Relaxed structures from a DFT study of P on Hf's site in HfO2 (Pca21)

They can include metastable forms and reference structures, such as a clean host or a free molecule. Learned potentials proposed many of the starting structures, and made any amorphous part.

A periodic cell (Hf63O128P, atomic moments summing to 0.7 μB), relaxed in r2SCAN:
192
Lattice="0 10.0601 10.1175 0 10.0601 -10.1175 -10.4923 10.0601 0" pbc="T T T"
O -6.451 15.274 -8.853
O -1.304 10.257 -8.826
O -3.843 14.915 -8.848
O -9.023 19.929 -8.799
O -1.932 12.973 -8.25
O -7.145 17.939 -8.284
Hf -0.173 8.957 -7.653
Hf -2.776 11.215 -7.617
Hf -5.429 13.915 -7.572
Hf -8.047 16.277 -7.582
O -1.399 10.275 -6.31
O -4.051 14.91 -6.32
O -6.673 15.273 -6.315
O -9.286 19.958 -6.319
O -8.618 22.337 -5.858
O -0.701 7.908 -5.786
O -3.333 12.23 -5.761
O -5.956 12.916 -5.763
O -0.71 12.93 -5.789
O -8.57 17.261 -5.758
O -3.344 17.276 -5.785
O -5.952 17.951 -5.763
Hf -2.435 8.887 -5.065
Hf -5.057 11.234 -5.06
Hf -10.33 16.295 -5.075
Hf -10.326 21.299 -5.055
Hf -7.698 13.905 -5.042
Hf -2.469 13.907 -5.042
Hf -5.081 16.265 -5.045
Hf -7.702 18.941 -5.046
O -1.195 5.23 -3.792
O -3.832 9.873 -3.801
O -6.463 10.248 -3.793
O -1.208 10.245 -3.79
O -9.091 14.894 -3.787
O -3.836 14.905 -3.789
O -6.463 15.272 -3.786
O -1.203 15.258 -3.79
O -9.079 19.94 -3.796
O -3.828 19.923 -3.795
O -6.452 20.308 -3.795
O -9.067 24.978 -3.779
O -1.917 7.877 -3.251
O -1.92 12.907 -3.251
O -1.898 17.905 -3.305
O -9.783 22.306 -3.263
O -7.168 22.971 -3.265
O -4.546 12.231 -3.24
O -7.183 12.913 -3.206
O -9.785 17.258 -3.243
O -4.551 17.263 -3.24
O -7.173 17.948 -3.241
Hf -0.134 3.885 -2.586
Hf -8.048 11.141 -2.559
Hf -2.787 6.195 -2.504
Hf -5.412 8.884 -2.523
Hf -0.179 8.883 -2.53
Hf -2.797 11.229 -2.526
Hf -5.43 13.909 -2.52
Hf -0.173 13.92 -2.516
Hf -8.041 16.27 -2.53
Hf -2.791 16.274 -2.522
Hf -5.419 18.953 -2.518
Hf -8.047 21.298 -2.523
O -1.546 20.166 -1.38
O -1.402 5.107 -1.251
O -4.023 9.861 -1.265
O -1.417 10.237 -1.269
O -6.612 10.304 -1.255
O -9.258 14.861 -1.251
O -4.043 14.894 -1.255
O -6.638 15.319 -1.261
O -1.423 15.273 -1.262
O -9.3 19.927 -1.27
O -4.103 19.978 -1.268
O -6.693 20.305 -1.267
O -9.29 24.952 -1.255
O -3.32 7.186 -0.708
O -5.951 7.9 -0.732
O -0.72 7.853 -0.735
O -3.347 12.24 -0.722
O -6.005 12.925 -0.701
O -0.72 12.908 -0.723
O -8.579 17.249 -0.719
O -3.333 17.283 -0.733
O -0.692 17.933 -0.7
O -5.959 17.959 -0.707
O -8.582 22.296 -0.721
O -3.285 22.302 -0.702
O -5.957 22.976 -0.733
O -8.54 27.272 -0.663
O -8.679 12.201 -0.567
O -0.565 2.812 -0.541
Hf -5.098 6.215 -0.004
Hf -7.731 8.921 -0.007
Hf -2.455 8.887 0.001
Hf -5.068 11.231 -0.002
Hf -2.453 13.922 0.011
Hf -7.625 14.017 0.047
Hf -10.311 16.26 0.006
Hf -5.038 16.294 0
Hf -7.706 18.948 0
Hf -2.43 18.993 0.017
Hf -10.324 21.298 0
Hf -5.092 21.301 0.008
Hf -7.703 23.983 0.006
Hf -10.312 26.33 0.026
Hf -2.507 3.86 0.069
P -10.069 11.865 0.138
O -1.212 10.249 1.25
O -9.084 19.938 1.249
O -1.223 5.259 1.279
O -3.831 9.879 1.257
O -6.432 10.249 1.274
O -9.087 14.914 1.289
O -3.829 14.909 1.274
O -6.457 15.286 1.265
O -1.203 15.265 1.272
O -3.882 19.925 1.256
O -6.474 20.316 1.257
O -9.073 24.954 1.281
O -9.828 12.309 1.634
O -4.541 7.209 1.801
O -1.928 7.902 1.811
O -4.547 12.242 1.816
O -7.184 12.916 1.808
O -1.919 12.913 1.819
O -9.791 17.276 1.794
O -4.542 17.262 1.818
O -1.901 17.927 1.814
O -7.171 17.955 1.817
O -9.791 22.293 1.811
O -4.529 22.312 1.797
O -7.16 22.975 1.809
O -9.784 27.332 1.825
Hf -2.818 6.235 2.543
Hf -5.418 8.875 2.537
Hf -0.177 8.9 2.519
Hf -7.986 11.18 2.543
Hf -2.801 11.235 2.533
Hf -0.17 13.918 2.543
Hf -2.787 16.274 2.539
Hf -5.414 18.956 2.519
Hf -8.046 21.294 2.524
Hf -0.231 3.963 2.597
Hf -5.42 13.913 2.552
Hf -8.056 16.292 2.561
O -1.436 5.234 3.805
O -4.042 9.885 3.791
O -6.663 10.242 3.798
O -1.409 10.258 3.776
O -4.051 14.897 3.812
O -9.316 14.95 3.823
O -6.68 15.274 3.794
O -1.426 15.276 3.803
O -9.283 19.94 3.761
O -4.021 19.93 3.782
O -6.648 20.314 3.786
O -9.296 24.972 3.805
O -0.704 7.892 4.312
O -3.323 12.239 4.349
O -5.967 12.905 4.337
O -8.58 17.283 4.345
O -3.324 17.262 4.349
O -5.943 17.945 4.333
O -8.574 22.299 4.333
O -0.701 12.93 4.366
Hf -7.681 18.951 5.046
Hf -10.32 21.287 5.047
Hf -2.434 8.889 5.066
Hf -5.063 11.238 5.075
Hf -7.711 13.923 5.066
Hf -2.448 13.915 5.08
Hf -10.33 16.311 5.123
Hf -5.068 16.27 5.075
O -9.072 19.959 6.246
O -1.199 10.257 6.289
O -3.814 14.908 6.339
O -6.443 15.274 6.321
O -4.539 12.246 6.859
O -1.881 12.926 6.917
O -9.78 17.279 6.899
O -4.528 17.257 6.887
O -7.151 17.948 6.855
O -9.772 22.284 6.905
Hf -2.787 11.216 7.59
Hf -5.42 13.918 7.589
Hf -8.045 16.283 7.614
Hf -0.171 8.936 7.664
O -9.097 19.776 8.73
O -4.052 14.903 8.866
O -6.661 15.273 8.851

A periodic cell (Hf63O128P, charge +1), relaxed in r2SCAN:
192
Lattice="0 10.0601 10.1175 0 10.0601 -10.1175 -10.4923 10.0601 0" pbc="T T T"
O -0.633 10.564 -9.308
O -6.444 15.265 -8.855
O -3.839 14.909 -8.847
O -8.867 19.835 -8.693
O -7.084 17.89 -8.294
O -1.935 12.986 -8.227
Hf -0.03 8.94 -7.665
Hf -5.44 13.943 -7.559
Hf -8.021 16.259 -7.588
Hf -2.861 11.357 -7.502
O -1.373 10.28 -6.521
O -4.037 14.909 -6.316
O -6.665 15.271 -6.304
O -9.261 19.963 -6.283
O -0.666 7.925 -5.831
O -0.716 12.937 -5.772
O -8.561 17.267 -5.775
O -3.344 17.278 -5.799
O -5.938 17.945 -5.757
O -8.573 22.329 -5.811
O -3.36 12.246 -5.721
O -5.962 12.916 -5.748
Hf -2.407 8.914 -5.128
Hf -10.318 16.298 -5.078
Hf -10.291 21.326 -5.064
Hf -5.107 11.224 -5.021
Hf -7.704 13.894 -5.027
Hf -2.452 13.937 -5.026
Hf -5.074 16.262 -5.037
Hf -7.686 18.931 -5.035
O -1.206 10.25 -3.88
O -1.18 5.224 -3.798
O -3.825 9.863 -3.82
O -6.478 10.232 -3.774
O -9.093 14.883 -3.774
O -3.834 14.891 -3.785
O -1.194 15.246 -3.789
O -6.46 15.251 -3.775
O -9.069 19.931 -3.786
O -3.822 19.912 -3.802
O -6.444 20.301 -3.791
O -9.05 24.97 -3.775
O -1.897 7.876 -3.315
O -1.884 17.877 -3.337
O -9.777 22.29 -3.258
O -7.153 22.968 -3.258
O -4.567 12.21 -3.219
O -7.208 12.881 -3.185
O -1.922 12.902 -3.249
O -9.771 17.251 -3.246
O -4.539 17.25 -3.245
O -7.164 17.925 -3.245
Hf -0.132 3.871 -2.581
Hf -0.169 8.887 -2.561
Hf -2.762 6.205 -2.52
Hf -5.399 8.869 -2.528
Hf -8.09 11.099 -2.507
Hf -2.8 11.222 -2.541
Hf -5.459 13.882 -2.502
Hf -0.165 13.901 -2.514
Hf -8.033 16.252 -2.519
Hf -2.781 16.252 -2.546
Hf -5.415 18.94 -2.529
Hf -8.028 21.285 -2.52
O -1.591 20.1 -1.45
O -1.389 5.082 -1.258
O -4.012 9.85 -1.274
O -1.405 10.228 -1.312
O -4.06 14.881 -1.253
O -1.425 15.254 -1.266
O -9.289 19.907 -1.267
O -4.111 19.947 -1.262
O -6.683 20.292 -1.258
O -9.281 24.931 -1.261
O -6.611 10.28 -1.242
O -9.259 14.795 -1.226
O -6.661 15.272 -1.243
O -0.712 7.834 -0.771
O -5.932 7.876 -0.755
O -3.331 17.27 -0.77
O -3.301 7.181 -0.727
O -3.346 12.241 -0.736
O -6.067 12.87 -0.701
O -0.711 12.901 -0.717
O -8.568 17.224 -0.716
O -5.957 17.925 -0.733
O -0.69 17.898 -0.731
O -8.565 22.286 -0.724
O -3.287 22.307 -0.734
O -5.939 22.961 -0.732
O -8.513 27.233 -0.648
O -0.633 2.745 -0.417
O -8.883 11.953 -0.371
Hf -2.454 18.918 -0.076
Hf -5.078 6.203 -0.009
Hf -7.689 8.886 -0.003
Hf -2.434 8.881 -0.015
Hf -5.051 11.21 -0.004
Hf -2.452 13.913 0.011
Hf -10.302 16.253 0.003
Hf -5.059 16.26 -0.011
Hf -7.682 18.928 0.001
Hf -10.3 21.292 -0.006
Hf -5.052 21.3 0.008
Hf -7.689 23.968 0.003
Hf -10.29 26.308 0.002
Hf -2.507 3.862 0.053
Hf -7.659 13.951 0.073
P -10.268 11.799 0.396
O -3.791 9.882 1.25
O -1.183 10.242 1.227
O -3.646 20.051 1.243
O -1.221 5.266 1.277
O -6.372 10.233 1.287
O -9.085 14.908 1.306
O -3.804 14.951 1.273
O -6.452 15.257 1.254
O -1.196 15.307 1.272
O -9.036 19.942 1.252
O -6.383 20.278 1.264
O -9.067 24.936 1.279
O -4.469 17.33 1.747
O -4.507 7.21 1.778
O -1.902 7.901 1.798
O -9.821 12.325 1.813
O -4.521 12.26 1.792
O -7.163 12.912 1.821
O -1.901 12.93 1.814
O -9.769 17.277 1.782
O -7.133 17.933 1.816
O -1.826 18.095 1.763
O -9.782 22.287 1.816
O -4.556 22.342 1.812
O -7.156 22.97 1.811
O -9.757 27.308 1.823
Hf -2.807 6.24 2.533
Hf -5.386 8.859 2.54
Hf -0.157 8.899 2.512
Hf -2.78 11.242 2.521
Hf -0.154 13.924 2.538
Hf -2.738 16.335 2.508
Hf -5.388 18.943 2.546
Hf -8.034 21.298 2.535
Hf -0.22 4.004 2.621
Hf -7.931 11.186 2.571
Hf -5.387 13.917 2.555
Hf -8.042 16.287 2.561
O -1.425 5.256 3.817
O -4.018 9.892 3.782
O -6.633 10.232 3.812
O -1.391 10.263 3.755
O -9.299 14.949 3.837
O -4.014 14.937 3.786
O -6.654 15.279 3.791
O -1.408 15.305 3.792
O -9.274 19.936 3.767
O -4.043 19.968 3.787
O -6.654 20.309 3.798
O -9.282 24.968 3.812
O -0.688 7.895 4.304
O -3.312 12.249 4.336
O -5.939 12.909 4.328
O -8.57 17.281 4.338
O -3.314 17.307 4.292
O -5.932 17.942 4.319
O -8.572 22.292 4.341
O -0.687 12.939 4.361
Hf -2.423 8.888 5.048
Hf -10.32 21.285 5.042
Hf -5.048 11.233 5.068
Hf -7.684 13.928 5.077
Hf -2.43 13.927 5.061
Hf -10.316 16.318 5.128
Hf -5.048 16.268 5.069
Hf -7.684 18.946 5.051
O -1.196 10.247 6.263
O -3.793 14.911 6.324
O -6.418 15.266 6.318
O -9.077 19.948 6.256
O -4.532 12.237 6.848
O -7.133 17.926 6.839
O -1.872 12.92 6.905
O -9.763 17.262 6.899
O -4.503 17.256 6.865
O -9.781 22.257 6.942
Hf -0.167 8.911 7.637
Hf -2.788 11.22 7.565
Hf -5.403 13.909 7.589
Hf -8.02 16.27 7.617
O -9.091 19.674 8.733
O -6.643 15.252 8.849
O -4.034 14.903 8.856

A periodic cell (Hf31O64P, charge +1), relaxed in r2SCAN:
96
Lattice="10.4923 0 0 5.2462 -10.0601 0 5.2462 0 -10.1175" pbc="T T T"
Hf 15.889 -8.812 -10.053
Hf 13.284 -6.163 -10.112
Hf 18.475 -6.23 -10.051
Hf 10.648 -3.84 -10.078
Hf 15.899 -3.84 -10.105
Hf 13.221 -1.202 -10.096
P 10.478 -8.745 -9.977
Hf 8.087 -1.256 -9.987
O 19.99 -9.695 -9.136
O 14.629 -9.935 -8.843
O 11.245 -7.996 -8.796
O 11.932 -5.219 -8.804
O 17.172 -5.22 -8.837
O 9.318 -4.872 -8.836
O 14.547 -4.803 -8.808
O 12.017 -0.108 -8.792
O 6.813 -0.367 -8.677
O 13.854 -7.269 -8.408
O 11.311 -2.793 -8.366
O 16.481 -7.815 -8.309
O 8.632 -7.201 -8.294
O 5.997 -2.883 -8.296
O 8.72 -2.283 -8.306
O 13.899 -2.089 -8.299
Hf 12.996 -8.947 -7.603
Hf 10.35 -6.157 -7.561
Hf 15.543 -6.18 -7.553
Hf 7.706 -3.872 -7.551
Hf 5.162 -1.183 -7.591
Hf 18.188 -8.801 -7.514
Hf 12.98 -3.807 -7.548
Hf 10.397 -1.187 -7.531
O 9.09 -9.885 -6.43
O 14.308 -9.898 -6.346
O 6.438 -5.21 -6.3
O 11.684 -5.148 -6.297
O 9.102 -4.872 -6.335
O 14.299 -4.853 -6.279
O 6.447 -0.147 -6.268
O 11.704 -0.167 -6.239
O 12.326 -7.788 -5.986
O 9.761 -7.242 -5.885
O 7.138 -7.859 -5.788
O 14.973 -7.246 -5.833
O 7.175 -2.852 -5.789
O 12.408 -2.798 -5.795
O 4.55 -2.169 -5.801
O 9.796 -2.171 -5.782
Hf 10.645 -8.874 -5.056
Hf 8.052 -6.195 -5.052
Hf 15.872 -8.882 -5.038
Hf 13.276 -6.22 -5.024
Hf 5.408 -3.834 -5.022
Hf 10.682 -3.803 -4.991
Hf 8.033 -1.169 -5.029
Hf 13.291 -1.145 -5.026
O 9.281 -9.875 -3.832
O 14.524 -9.868 -3.824
O 6.688 -5.224 -3.758
O 11.947 -5.188 -3.771
O 9.296 -4.852 -3.801
O 14.59 -4.879 -3.755
O 6.652 -0.179 -3.769
O 11.885 -0.22 -3.609
O 5.948 -7.842 -3.379
O 11.236 -7.811 -3.358
O 8.66 -7.251 -3.382
O 13.855 -7.233 -3.255
O 5.977 -2.811 -3.278
O 3.344 -2.232 -3.316
O 8.633 -2.209 -3.299
O 11.197 -2.853 -3.199
Hf 12.889 -8.875 -2.525
Hf 7.651 -8.763 -2.505
Hf 5.152 -6.228 -2.513
Hf 10.328 -6.185 -2.535
Hf 12.956 -3.861 -2.494
Hf 7.686 -3.834 -2.524
Hf 5.016 -1.165 -2.529
Hf 10.234 -1.144 -2.456
O 8.722 -0.1 -1.45
O 8.786 -9.974 -1.272
O 9.057 -4.822 -1.258
O 11.67 -5.19 -1.239
O 6.372 -5.09 -1.248
O 3.79 -5.03 -1.231
O 6.203 -0.112 -1.219
O 7.179 -7.484 -1.089
O 5.973 -9.663 -0.907
O 9.794 -7.215 -0.785
O 1.878 -2.782 -0.754
O 7.142 -2.812 -0.758
O 4.496 -2.263 -0.785
O 12.393 -7.865 -0.736
O 9.793 -2.168 -0.68
O 4.529 -7.58 -0.634

A periodic cell (Hf31O64P, charge +1), relaxed in HSE06:
96
Lattice="10.4923 0 0 5.2462 -10.0601 0 5.2462 0 -10.1175" pbc="T T T"
Hf 18.509 -6.222 -10.06
Hf 13.388 -6.071 -10.088
Hf 10.694 -3.88 -10.11
Hf 15.934 -3.834 -10.096
Hf 15.871 -8.823 -10.046
Hf 8.08 -1.292 -9.965
Hf 13.276 -1.203 -10.011
O 9.324 -4.883 -8.853
O 14.58 -9.933 -8.845
O 19.692 -9.947 -8.808
O 11.196 -8.031 -8.839
O 11.933 -5.274 -8.814
O 17.184 -5.243 -8.845
O 14.573 -4.876 -8.832
O 11.878 -0.199 -8.827
O 6.776 -0.361 -8.736
O 13.866 -7.291 -8.411
O 16.507 -7.871 -8.305
O 8.635 -7.221 -8.314
O 6.004 -2.885 -8.306
O 11.262 -2.871 -8.337
O 8.696 -2.276 -8.27
O 13.891 -2.279 -8.292
Hf 12.992 -8.99 -7.624
Hf 18.262 -8.933 -7.609
Hf 10.317 -6.198 -7.558
Hf 7.696 -3.884 -7.551
Hf 10.388 -1.208 -7.553
Hf 5.086 -1.141 -7.64
Hf 15.571 -6.244 -7.545
Hf 12.946 -3.87 -7.526
O 9.107 -9.88 -6.289
O 14.335 -9.892 -6.348
O 6.443 -5.231 -6.314
O 11.667 -5.195 -6.287
O 9.095 -4.892 -6.344
O 14.305 -4.898 -6.309
O 6.467 -0.176 -6.306
O 11.737 -0.211 -6.267
O 12.306 -7.812 -6.02
O 7.163 -7.907 -5.778
O 14.987 -7.254 -5.794
O 9.759 -7.245 -5.845
O 7.175 -2.877 -5.769
O 12.401 -2.852 -5.769
O 4.53 -2.171 -5.783
O 9.794 -2.172 -5.77
Hf 10.654 -8.909 -5.073
Hf 8.03 -6.232 -5.069
Hf 13.241 -6.242 -5.056
Hf 5.402 -3.827 -5.06
Hf 8.037 -1.171 -5.051
Hf 15.915 -8.896 -5.043
Hf 10.654 -3.821 -4.998
Hf 13.293 -1.187 -5.032
O 14.507 -9.851 -3.818
O 9.257 -9.847 -3.769
O 6.643 -5.214 -3.802
O 11.908 -5.207 -3.779
O 9.264 -4.86 -3.802
O 14.513 -4.832 -3.81
O 6.631 -0.2 -3.791
O 11.879 -0.224 -3.65
O 11.22 -7.822 -3.364
O 5.983 -7.841 -3.313
O 8.599 -7.208 -3.289
O 13.833 -7.215 -3.265
O 5.95 -2.848 -3.253
O 3.324 -2.206 -3.278
O 8.612 -2.204 -3.297
O 11.178 -2.859 -3.198
Hf 7.71 -8.862 -2.595
Hf 5.087 -6.16 -2.62
Hf 10.339 -6.181 -2.551
Hf 12.875 -8.893 -2.515
Hf 12.932 -3.863 -2.517
Hf 7.683 -3.84 -2.541
Hf 5.012 -1.19 -2.499
Hf 10.199 -1.138 -2.446
O 8.701 -0.107 -1.419
O 8.753 -9.998 -1.254
O 6.469 -5.231 -1.266
O 3.841 -4.974 -1.259
O 9.117 -4.784 -1.267
O 6.173 -0.043 -1.275
O 11.703 -5.215 -1.241
O 5.933 -9.654 -0.996
O 7.17 -7.718 -0.801
O 4.684 -7.419 -0.767
O 9.744 -7.223 -0.803
O 1.901 -2.816 -0.758
O 12.422 -7.868 -0.714
O 7.166 -2.866 -0.744
O 4.538 -2.249 -0.732
O 9.833 -2.153 -0.663
P 5.825 -8.306 -0.245

A periodic cell (Hf31O64P, net moment 1 μB), relaxed in HSE06:
96
Lattice="10.4923 0 0 5.2462 -10.0601 0 5.2462 0 -10.1175" pbc="T T T"
Hf 13.345 -6.12 -10.07
Hf 15.923 -3.842 -10.105
Hf 13.306 -1.138 -10.116
P 10.906 -8.283 -9.972
Hf 18.476 -6.207 -10.048
O 14.527 -9.872 -8.865
O 11.856 -0.203 -8.882
O 19.675 -9.862 -8.843
O 11.892 -5.22 -8.822
O 17.136 -5.223 -8.828
O 14.523 -4.86 -8.841
O 9.262 -4.807 -8.844
O 6.692 -0.188 -8.82
O 11.148 -7.826 -8.484
O 16.446 -7.881 -8.321
O 13.799 -7.215 -8.303
O 11.197 -2.871 -8.325
O 5.945 -2.848 -8.305
O 8.577 -2.162 -8.279
O 13.83 -2.192 -8.31
O 8.558 -7.15 -8.246
Hf 5.07 -1.096 -7.667
Hf 12.993 -8.952 -7.587
Hf 18.205 -8.913 -7.627
Hf 7.672 -3.818 -7.575
Hf 12.939 -3.833 -7.559
Hf 10.328 -1.185 -7.611
Hf 15.563 -6.227 -7.549
Hf 10.261 -6.097 -7.523
O 11.728 -0.193 -6.366
O 14.347 -9.874 -6.346
O 9.107 -9.845 -6.32
O 6.433 -5.214 -6.305
O 11.673 -5.19 -6.281
O 14.298 -4.858 -6.311
O 9.057 -4.833 -6.307
O 6.463 -0.171 -6.332
O 12.375 -7.863 -5.85
O 7.161 -7.894 -5.771
O 9.785 -7.194 -5.777
O 15.021 -7.208 -5.755
O 7.162 -2.865 -5.763
O 12.403 -2.854 -5.771
O 4.547 -2.162 -5.811
O 9.804 -2.166 -5.787
Hf 10.666 -8.892 -5.058
Hf 15.928 -8.907 -5.073
Hf 5.399 -3.831 -5.066
Hf 8.058 -1.185 -5.054
Hf 13.311 -1.181 -5.087
Hf 8.028 -6.232 -5.034
Hf 13.268 -6.215 -5.036
Hf 10.659 -3.82 -4.989
O 11.902 -0.184 -3.87
O 9.266 -9.884 -3.79
O 14.529 -9.871 -3.837
O 6.644 -5.233 -3.78
O 11.917 -5.22 -3.763
O 9.28 -4.877 -3.782
O 14.536 -4.845 -3.792
O 6.652 -0.205 -3.807
O 11.2 -7.885 -3.27
O 3.333 -2.195 -3.274
O 8.6 -2.22 -3.304
O 5.96 -7.916 -3.212
O 8.552 -7.227 -3.213
O 13.848 -7.208 -3.214
O 5.951 -2.874 -3.244
O 11.207 -2.873 -3.197
Hf 7.682 -8.994 -2.559
Hf 5.111 -6.188 -2.583
Hf 12.954 -8.922 -2.534
Hf 10.312 -6.224 -2.52
Hf 12.952 -3.865 -2.49
Hf 7.706 -3.845 -2.526
Hf 5.071 -1.187 -2.522
Hf 10.323 -1.131 -2.468
O 14.208 -10.015 -1.385
O 1.388 -0.366 -1.389
O 9.104 -9.838 -1.255
O 3.854 -4.974 -1.254
O 9.097 -4.817 -1.253
O 6.416 -0.177 -1.276
O 6.482 -5.276 -1.244
O 11.692 -5.254 -1.237
O 12.44 -7.891 -0.712
O 9.727 -7.209 -0.716
O 1.968 -2.945 -0.655
O 7.159 -2.87 -0.733
O 4.517 -2.203 -0.747
O 9.807 -2.181 -0.703
O 7.047 -7.945 -0.559
O 4.677 -7.277 -0.534
Hf 10.658 -8.899 -0.009
Hf 5.428 -3.856 -0.004
Hf 2.753 -1.149 -0.011

A periodic cell (Hf31O64P, charge -1), relaxed in HSE06:
96
Lattice="10.4923 0 0 5.2462 -10.0601 0 5.2462 0 -10.1175" pbc="T T T"
Hf 15.899 -8.889 -10.113
P 10.849 -8.339 -10.075
Hf 18.52 -6.199 -10.062
Hf 13.325 -6.141 -10.075
Hf 10.674 -3.841 -10.11
Hf 15.926 -3.849 -10.087
Hf 13.306 -1.138 -10.092
O 14.511 -9.865 -8.857
O 11.831 -0.21 -8.874
O 19.617 -9.927 -8.765
O 11.914 -5.196 -8.831
O 17.158 -5.236 -8.824
O 14.542 -4.876 -8.833
O 9.284 -4.82 -8.832
O 6.713 -0.275 -8.757
O 11.203 -7.798 -8.528
O 16.448 -7.89 -8.302
O 8.571 -7.172 -8.255
O 13.82 -7.221 -8.304
O 5.943 -2.877 -8.278
O 11.205 -2.862 -8.307
O 8.6 -2.193 -8.281
O 13.849 -2.245 -8.32
Hf 12.946 -8.94 -7.604
Hf 18.201 -8.922 -7.611
Hf 15.568 -6.229 -7.551
Hf 10.293 -6.149 -7.555
Hf 7.685 -3.834 -7.57
Hf 12.945 -3.846 -7.552
Hf 10.314 -1.178 -7.605
Hf 5.069 -1.115 -7.641
O 11.72 -0.196 -6.354
O 14.329 -9.867 -6.344
O 9.097 -9.844 -6.277
O 6.441 -5.218 -6.297
O 11.677 -5.204 -6.286
O 14.307 -4.858 -6.301
O 9.069 -4.838 -6.304
O 6.444 -0.162 -6.301
O 7.159 -7.886 -5.762
O 12.372 -7.859 -5.839
O 9.788 -7.198 -5.783
O 7.165 -2.858 -5.761
O 12.407 -2.857 -5.758
O 4.54 -2.166 -5.792
O 9.801 -2.162 -5.778
O 15.02 -7.204 -5.747
Hf 15.923 -8.902 -5.066
Hf 5.406 -3.834 -5.057
Hf 13.303 -1.176 -5.058
Hf 10.655 -8.888 -5.038
Hf 8.037 -6.224 -5.034
Hf 13.272 -6.213 -5.029
Hf 10.657 -3.827 -5.005
Hf 8.055 -1.174 -5.048
O 11.9 -0.161 -3.861
O 9.27 -9.881 -3.764
O 14.528 -9.859 -3.828
O 6.654 -5.221 -3.776
O 11.913 -5.214 -3.765
O 9.283 -4.864 -3.777
O 14.536 -4.84 -3.785
O 6.655 -0.198 -3.789
O 11.202 -7.876 -3.256
O 3.33 -2.187 -3.256
O 8.598 -2.207 -3.3
O 5.948 -7.896 -3.215
O 8.565 -7.222 -3.223
O 13.839 -7.194 -3.196
O 5.949 -2.859 -3.243
O 11.198 -2.863 -3.205
Hf 7.671 -8.965 -2.523
Hf 12.953 -8.914 -2.518
Hf 5.11 -6.175 -2.545
Hf 10.314 -6.211 -2.513
Hf 12.942 -3.853 -2.489
Hf 7.707 -3.835 -2.518
Hf 5.071 -1.174 -2.504
Hf 10.325 -1.129 -2.455
O 14.183 -10.041 -1.385
O 1.427 -0.408 -1.405
O 6.488 -5.212 -1.254
O 3.846 -4.888 -1.257
O 6.407 -0.157 -1.264
O 9.111 -9.817 -1.238
O 11.7 -5.249 -1.238
O 9.092 -4.818 -1.246
O 12.46 -7.892 -0.693
O 9.758 -7.191 -0.71
O 7.154 -2.843 -0.733
O 4.528 -2.176 -0.726
O 9.813 -2.187 -0.696
O 7.075 -7.873 -0.642
O 1.965 -2.947 -0.64
O 4.717 -7.089 -0.541
Hf 2.753 -1.148 0

A periodic cell (Hf31O64P, charge +1), relaxed in DD-RSH-CAM:
96
Lattice="10.4923 0 0 5.2462 -10.0601 0 5.2462 0 -10.1175" pbc="T T T"
Hf 13.386 -6.078 -10.078
Hf 10.694 -3.875 -10.099
Hf 15.93 -3.833 -10.089
Hf 15.872 -8.817 -10.036
Hf 18.507 -6.219 -10.049
Hf 8.079 -1.296 -9.957
Hf 13.284 -1.208 -10.001
O 11.207 -8.032 -8.868
O 19.686 -9.97 -8.786
O 14.589 -9.944 -8.847
O 11.942 -5.265 -8.809
O 17.195 -5.23 -8.841
O 9.335 -4.894 -8.85
O 14.584 -4.896 -8.83
O 11.885 -0.19 -8.827
O 6.788 -0.365 -8.72
O 13.877 -7.304 -8.422
O 16.521 -7.86 -8.315
O 8.646 -7.23 -8.321
O 6.016 -2.88 -8.316
O 11.275 -2.861 -8.344
O 8.71 -2.289 -8.28
O 13.906 -2.299 -8.304
Hf 12.996 -8.992 -7.621
Hf 18.265 -8.933 -7.6
Hf 5.092 -1.15 -7.629
Hf 10.316 -6.197 -7.546
Hf 15.574 -6.249 -7.535
Hf 7.699 -3.88 -7.542
Hf 12.949 -3.869 -7.519
Hf 10.391 -1.21 -7.546
O 9.101 -9.89 -6.278
O 14.325 -9.905 -6.348
O 6.432 -5.219 -6.311
O 11.656 -5.181 -6.282
O 9.083 -4.906 -6.343
O 14.293 -4.912 -6.306
O 6.459 -0.164 -6.3
O 11.729 -0.201 -6.264
O 12.292 -7.802 -6.038
O 9.745 -7.254 -5.853
O 7.151 -7.895 -5.789
O 14.973 -7.265 -5.805
O 7.164 -2.866 -5.777
O 12.39 -2.842 -5.779
O 4.518 -2.182 -5.79
O 9.782 -2.182 -5.779
Hf 10.649 -8.905 -5.065
Hf 8.024 -6.233 -5.061
Hf 5.401 -3.824 -5.051
Hf 15.912 -8.892 -5.038
Hf 13.233 -6.248 -5.05
Hf 10.651 -3.816 -4.988
Hf 8.033 -1.172 -5.043
Hf 13.288 -1.19 -5.025
O 9.263 -9.859 -3.765
O 14.516 -9.864 -3.819
O 6.649 -5.203 -3.794
O 11.916 -5.194 -3.775
O 9.272 -4.868 -3.799
O 14.521 -4.844 -3.809
O 6.637 -0.187 -3.79
O 11.883 -0.211 -3.649
O 11.233 -7.809 -3.376
O 5.996 -7.833 -3.325
O 8.612 -7.218 -3.303
O 13.844 -7.225 -3.276
O 5.96 -2.838 -3.26
O 3.334 -2.216 -3.287
O 8.621 -2.21 -3.303
O 11.187 -2.846 -3.207
Hf 7.719 -8.862 -2.596
Hf 5.09 -6.162 -2.616
Hf 12.875 -8.892 -2.509
Hf 10.342 -6.182 -2.545
Hf 12.932 -3.859 -2.508
Hf 7.686 -3.836 -2.527
Hf 5.012 -1.192 -2.49
Hf 10.194 -1.14 -2.443
O 8.693 -0.12 -1.421
O 8.738 -10.014 -1.258
O 6.458 -5.214 -1.263
O 3.831 -4.986 -1.26
O 9.107 -4.799 -1.262
O 6.159 -0.023 -1.279
O 11.693 -5.201 -1.24
O 5.932 -9.633 -0.989
O 7.157 -7.703 -0.825
O 4.692 -7.415 -0.781
O 9.736 -7.233 -0.812
O 1.892 -2.81 -0.76
O 12.418 -7.855 -0.724
O 7.156 -2.854 -0.749
O 4.53 -2.259 -0.74
O 9.825 -2.162 -0.674
P 5.829 -8.289 -0.26
